Relaxed structures: Mg8Ga

Films of Mg8Ga with (001) faces were cut to different thicknesses. Each has the bulk's composition, and bare surfaces. The in-plane lattice was held at the bulk's, and all atoms relaxed.

Mg8Ga (I4/mmm), relaxed in r2SCAN+D3(BJ):
{"group": "I4/mmm", "cell": {"a": 9.28, "c": 4.385}, "sites": [["Ga", "2a", 0, 0, 0], ["Mg", "8h", 0.1617, 0.1617, 0.5], ["Mg", "8i", 0, 0.3279, 0]]}

The (001) surface of Mg8Ga (I4/mmm), 4.4 Å film, relaxed in r2SCAN:
18
Lattice="9.3601 0 0 0 9.3601 0 0 0 15.2119" pbc="T T F"
Mg 1.587 1.587 6.379
Mg 7.773 1.587 6.379
Mg 1.587 7.773 6.379
Mg 7.773 7.773 6.379
Mg 4.68 1.733 6.561
Mg 1.733 4.68 6.561
Mg 7.627 4.68 6.561
Mg 4.68 7.627 6.561
Ga 4.68 4.68 7.163
Ga 0 0 8.048
Mg 2.947 0 8.651
Mg 6.413 0 8.651
Mg 0 2.947 8.651
Mg 0 6.413 8.651
Mg 3.093 3.093 8.833
Mg 6.267 3.093 8.833
Mg 3.093 6.267 8.833
Mg 6.267 6.267 8.833

The (001) surface of Mg8Ga (I4/mmm), 4.4 Å film, relaxed in PBEsol:
18
Lattice="9.3526 0 0 0 9.3526 0 0 0 15.2119" pbc="T T F"
Mg 1.583 1.583 6.383
Mg 7.77 1.583 6.383
Mg 1.583 7.77 6.383
Mg 7.77 7.77 6.383
Mg 4.676 1.709 6.537
Mg 1.709 4.676 6.537
Mg 7.643 4.676 6.537
Mg 4.676 7.643 6.537
Ga 4.676 4.676 7.106
Ga 0 0 8.106
Mg 2.967 0 8.675
Mg 6.386 0 8.675
Mg 0 2.967 8.675
Mg 0 6.386 8.675
Mg 3.094 3.094 8.829
Mg 6.259 3.094 8.829
Mg 3.094 6.259 8.829
Mg 6.259 6.259 8.829

The (001) surface of Mg8Ga (I4/mmm), 6.6 Å film, relaxed in r2SCAN:
27
Lattice="9.3601 0 0 0 9.3601 0 0 0 17.4237" pbc="T T F"
Mg 4.68 1.677 6.523
Mg 1.677 4.68 6.523
Mg 7.683 4.68 6.523
Mg 4.68 7.683 6.523
Mg 1.519 1.519 6.576
Mg 7.841 1.519 6.576
Mg 1.519 7.841 6.576
Mg 7.841 7.841 6.576
Ga 4.68 4.68 7.004
Ga 0 0 8.712
Mg 3.127 0 8.712
Mg 6.233 0 8.712
Mg 0 3.127 8.712
Mg 3.1 3.1 8.712
Mg 6.26 3.1 8.712
Mg 0 6.233 8.712
Mg 3.1 6.26 8.712
Mg 6.26 6.26 8.712
Ga 4.68 4.68 10.42
Mg 1.519 1.519 10.848
Mg 7.841 1.519 10.848
Mg 1.519 7.841 10.848
Mg 7.841 7.841 10.848
Mg 4.68 1.677 10.9
Mg 1.677 4.68 10.9
Mg 7.683 4.68 10.9
Mg 4.68 7.683 10.9

The (001) surface of Mg8Ga (I4/mmm), 6.6 Å film, relaxed in PBEsol:
27
Lattice="9.3526 0 0 0 9.3526 0 0 0 17.4237" pbc="T T F"
Mg 4.676 1.673 6.503
Mg 1.673 4.676 6.503
Mg 7.679 4.676 6.503
Mg 4.676 7.679 6.503
Mg 1.523 1.523 6.563
Mg 7.83 1.523 6.563
Mg 1.523 7.83 6.563
Mg 7.83 7.83 6.563
Ga 4.676 4.676 7.002
Ga 0 0 8.712
Mg 3.121 0 8.712
Mg 6.232 0 8.712
Mg 0 3.121 8.712
Mg 3.094 3.094 8.712
Mg 6.259 3.094 8.712
Mg 0 6.232 8.712
Mg 3.094 6.259 8.712
Mg 6.259 6.259 8.712
Ga 4.676 4.676 10.421
Mg 1.523 1.523 10.86
Mg 7.83 1.523 10.86
Mg 4.676 1.673 10.921
Mg 1.673 4.676 10.921
Mg 7.679 4.676 10.921
Mg 4.676 7.679 10.921
Mg 1.523 7.83 10.86
Mg 7.83 7.83 10.86

The (001) surface of Mg8Ga (I4/mmm), 8.8 Å film, relaxed in r2SCAN:
36
Lattice="9.3601 0 0 0 9.3601 0 0 0 19.6356" pbc="T T F"
Mg 4.68 1.771 6.5
Mg 1.771 4.68 6.5
Mg 7.589 4.68 6.5
Mg 4.68 7.589 6.5
Mg 1.538 1.538 6.581
Mg 7.822 1.538 6.581
Mg 1.538 7.822 6.581
Mg 7.822 7.822 6.581
Ga 4.68 4.68 6.874
Ga 0 0 8.67
Mg 3.145 0 8.673
Mg 6.215 0 8.673
Mg 0 3.145 8.673
Mg 0 6.215 8.673
Mg 3.159 3.159 8.819
Mg 6.201 3.159 8.819
Mg 3.159 6.201 8.819
Mg 6.201 6.201 8.819
Mg 1.521 1.521 10.816
Mg 7.839 1.521 10.816
Mg 1.521 7.839 10.816
Mg 7.839 7.839 10.816
Mg 4.68 1.535 10.962
Mg 1.535 4.68 10.962
Ga 4.68 4.68 10.965
Mg 7.825 4.68 10.962
Mg 4.68 7.825 10.962
Ga 0 0 12.762
Mg 2.909 0 13.136
Mg 6.451 0 13.136
Mg 0 2.909 13.136
Mg 3.142 3.142 13.054
Mg 6.218 3.142 13.054
Mg 3.142 6.218 13.054
Mg 6.218 6.218 13.054
Mg 0 6.451 13.136

The (001) surface of Mg8Ga (I4/mmm), 8.8 Å film, relaxed in PBEsol:
36
Lattice="9.3526 0 0 0 9.3526 0 0 0 19.6356" pbc="T T F"
Mg 4.676 1.755 6.49
Mg 1.755 4.676 6.49
Mg 7.598 4.676 6.49
Mg 4.676 7.598 6.49
Mg 1.541 1.541 6.562
Mg 7.812 1.541 6.562
Mg 1.541 7.812 6.562
Mg 7.812 7.812 6.562
Ga 4.676 4.676 6.882
Ga 0 0 8.668
Mg 3.14 0 8.675
Mg 6.213 0 8.675
Mg 0 3.14 8.675
Mg 0 6.213 8.675
Mg 3.152 3.152 8.818
Mg 6.201 3.152 8.818
Mg 3.152 6.201 8.818
Mg 6.201 6.201 8.818
Mg 1.524 1.524 10.817
Mg 7.828 1.524 10.817
Mg 1.524 7.828 10.817
Mg 7.828 7.828 10.817
Mg 4.676 1.536 10.96
Mg 1.536 4.676 10.96
Ga 4.676 4.676 10.968
Mg 7.816 4.676 10.96
Mg 4.676 7.816 10.96
Ga 0 0 12.754
Mg 2.922 0 13.146
Mg 6.431 0 13.146
Mg 0 2.922 13.146
Mg 3.136 3.136 13.074
Mg 6.217 3.136 13.074
Mg 3.136 6.217 13.074
Mg 6.217 6.217 13.074
Mg 0 6.431 13.146

The (001) surface of Mg8Ga (I4/mmm), 8.8 Å film, relaxed in r2SCAN+D3(BJ):
36
Lattice="9.2798 0 0 0 9.2798 0 0 0 19.6356" pbc="T T F"
Mg 4.64 1.741 6.488
Mg 1.741 4.64 6.488
Mg 7.539 4.64 6.488
Mg 4.64 7.539 6.488
Mg 1.522 1.522 6.561
Mg 7.757 1.522 6.561
Mg 1.522 7.757 6.561
Mg 7.757 7.757 6.561
Ga 4.64 4.64 6.843
Ga 0 0 8.68
Mg 3.107 0 8.677
Mg 6.173 0 8.677
Mg 0 3.107 8.677
Mg 0 6.173 8.677
Mg 3.129 3.129 8.806
Mg 6.151 3.129 8.806
Mg 3.129 6.151 8.806
Mg 6.151 6.151 8.806
Mg 1.511 1.511 10.83
Mg 7.769 1.511 10.83
Mg 1.511 7.769 10.83
Mg 7.769 7.769 10.83
Mg 4.64 1.533 10.958
Mg 1.533 4.64 10.958
Ga 4.64 4.64 10.955
Mg 7.746 4.64 10.958
Mg 4.64 7.746 10.958
Ga 0 0 12.792
Mg 2.899 0 13.147
Mg 6.381 0 13.147
Mg 0 2.899 13.147
Mg 3.118 3.118 13.075
Mg 6.162 3.118 13.075
Mg 3.118 6.162 13.075
Mg 6.162 6.162 13.075
Mg 0 6.381 13.147
